Relaxed structures: Ti2MoFe

Films of Ti2MoFe with (110) faces were cut to different thicknesses. Each has the bulk's composition, and bare surfaces. The in-plane lattice was held at the bulk's, and all atoms relaxed.

Ti2MoFe (P4/mmm), relaxed in r2SCAN:
{"group": "P4/mmm", "cell": {"a": 3.024, "c": 6.228}, "sites": [["Fe", "1d", 0.5, 0.5, 0.5], ["Mo", "1c", 0.5, 0.5, 0], ["Ti", "2g", 0, 0, 0.266]]}

The (110) surface of Ti2MoFe (P4/mmm), 4.3 Å film, relaxed in PBEsol:
8
Lattice="6.1496 0 0 0 4.2515 0 0 0 15.1258" pbc="T T F"
Ti 1.745 2.126 6.406
Ti 4.405 2.126 6.406
Fe 3.075 0 6.77
Mo 0 0 6.868
Mo 0 2.126 8.258
Fe 3.075 2.126 8.356
Ti 1.745 0 8.72
Ti 4.405 0 8.72

The (110) surface of Ti2MoFe (P4/mmm), 4.3 Å film, relaxed in r2SCAN:
8
Lattice="6.2279 0 0 0 4.2758 0 0 0 15.1258" pbc="T T F"
Ti 1.791 2.138 6.397
Ti 4.436 2.138 6.397
Fe 3.114 0 6.762
Mo 0 0 6.881
Mo 0 2.138 8.244
Fe 3.114 2.138 8.364
Ti 1.791 0 8.729
Ti 4.436 0 8.729

The (110) surface of Ti2MoFe (P4/mmm), 6.4 Å film, spin-polarized, relaxed in PBEsol:
12
Lattice="6.1496 0 0 0 4.2515 0 0 0 17.2516" pbc="T T F"
Mo 0 0 6.412
Ti 1.597 2.126 6.548
Ti 4.552 2.126 6.548
Fe 3.075 0 6.683
Ti 1.583 0 8.626
Ti 4.567 0 8.626
Mo 0 2.126 8.626
Fe 3.075 2.126 8.626
Fe 3.075 0 10.568
Ti 1.597 2.126 10.704
Ti 4.552 2.126 10.704
Mo 0 0 10.84

The (110) surface of Ti2MoFe (P4/mmm), 6.4 Å film, spin-polarized, relaxed in r2SCAN (doubtful):
12
Lattice="6.2279 0 0 0 4.2758 0 0 0 17.2516" pbc="T T F"
Mo 0 0 6.369
Ti 1.577 2.138 6.485
Ti 4.651 2.138 6.485
Fe 3.114 0 6.55
Ti 1.556 0 8.626
Ti 4.672 0 8.626
Mo 0 2.138 8.626
Fe 3.114 2.138 8.626
Fe 3.114 0 10.701
Ti 1.577 2.138 10.767
Ti 4.651 2.138 10.767
Mo 0 0 10.883

The (110) surface of Ti2MoFe (P4/mmm), 8.5 Å film, relaxed in PBEsol:
16
Lattice="6.1496 0 0 0 4.2515 0 0 0 19.3774" pbc="T T F"
Mo 0 0 6.452
Ti 1.626 2.126 6.55
Ti 4.523 2.126 6.55
Fe 3.075 0 6.723
Ti 1.61 0 8.623
Ti 4.54 0 8.623
Mo 0 2.126 8.589
Fe 3.075 2.126 8.585
Mo 0 0 10.789
Fe 3.075 0 10.793
Ti 1.61 2.126 10.754
Ti 4.54 2.126 10.754
Fe 3.075 2.126 12.654
Ti 1.626 0 12.828
Ti 4.523 0 12.828
Mo 0 2.126 12.925

The (110) surface of Ti2MoFe (P4/mmm), 8.5 Å film, relaxed in r2SCAN:
16
Lattice="6.2279 0 0 0 4.2758 0 0 0 19.3774" pbc="T T F"
Mo 0 0 6.386
Ti 1.646 2.138 6.548
Ti 4.582 2.138 6.548
Fe 3.114 0 6.695
Ti 1.636 0 8.616
Ti 4.592 0 8.616
Mo 0 2.138 8.587
Fe 3.114 2.138 8.592
Mo 0 0 10.791
Fe 3.114 0 10.785
Ti 1.636 2.138 10.761
Ti 4.592 2.138 10.761
Fe 3.114 2.138 12.683
Ti 1.646 0 12.829
Ti 4.582 0 12.829
Mo 0 2.138 12.992
